Computed properties of Sn3SiS6 (R3)

This crystal was derived from Ge2O3 (R-3) by replacing O by S, then replacing Ge by Si, then replacing 75% of the Si by Sn in an ordered pattern.

How was it computed?
Structure relaxed by rev-vdW-DF2 in the program VASP. Also run on that structure: G0W0@HSE06 (VASP).

Computing times, on virtual CPUs of a shared AMD EPYC server
Method | k-points | One run
rev-vdW-DF2 (VASP) | 5×5×5 | 2.3 min on 4 CPUs
r2SCAN+rVV10 (VASP) | 5×5×5 | 3.2 min on 8 CPUs
DSH (VASP) | 3×3×3 | 3 min on 16 CPUs
HSE06 (VASP) | 3×3×3 | 2.8 min on 16 CPUs
G0W0@HSE06 (VASP) | 3×3×3 | 61 min on 16 CPUs
QSGW (VASP) | 2×2×2 | 97 min on 8 CPUs
One run is the wall time to compute the 10-atom cell from scratch, at fixed geometry with those k-points, plus any analysis of its bands, orbitals and charges, which differs between methods. One run of DSH (VASP) leaves out the run for its permittivity. Semilocal runs correct the energies, forces and stresses of HSE06 (VASP) for a coarse k-mesh, and a single run's time leaves them out.

The G0W0@HSE06 k-mesh misses a band edge, which was reached by a step of 0.37 eV along the rev-vdW-DF2 bands. The formation energy's elemental references include the S8 molecule.

What does the calculation predict?
Property | rev-vdW-DF2 | G0W0@HSE06
Band gap (eV) | 0.76 | 1.53
Formation energy (eV/atom) | −0.472 | n/a
Volume per atom (Å³) | 23.43 | n/a

In rev-vdW-DF2 the gap is indirect; the valence edge is mainly S p and Sn s; the conduction edge is mainly S p and Sn s. QSGW tends to overestimate gaps. The self-consistent QSGW in the program VASP gives a band gap of 1.62 eV. Local-orbital LDA in the program SIESTA disagrees on the formation energy, giving −0.601 eV/atom.

What is known of its stability?
Its rev-vdW-DF2 energy of mixing from Si2S3 and Sn2S3 in the R-3 structure is −44 meV/atom.

Where are the atoms?
data_Sn3SiS6
_symmetry_space_group_name_H-M 'R3'
_symmetry_Int_Tables_number 146
_cell_length_a 6.421
_cell_length_b 6.421
_cell_length_c 19.69
_cell_angle_alpha 90
_cell_angle_beta 90
_cell_angle_gamma 120
loop_
_atom_site_label
_atom_site_fract_x
_atom_site_fract_y
_atom_site_fract_z
S1 0.0273 0.305 0.2615
S2 0.0275 0.6294 0.0716
Sn1 0 0 0.868
Sn2 0 0 0.1318
Sn3 0 0 0.6666
Si1 0 0 0.3341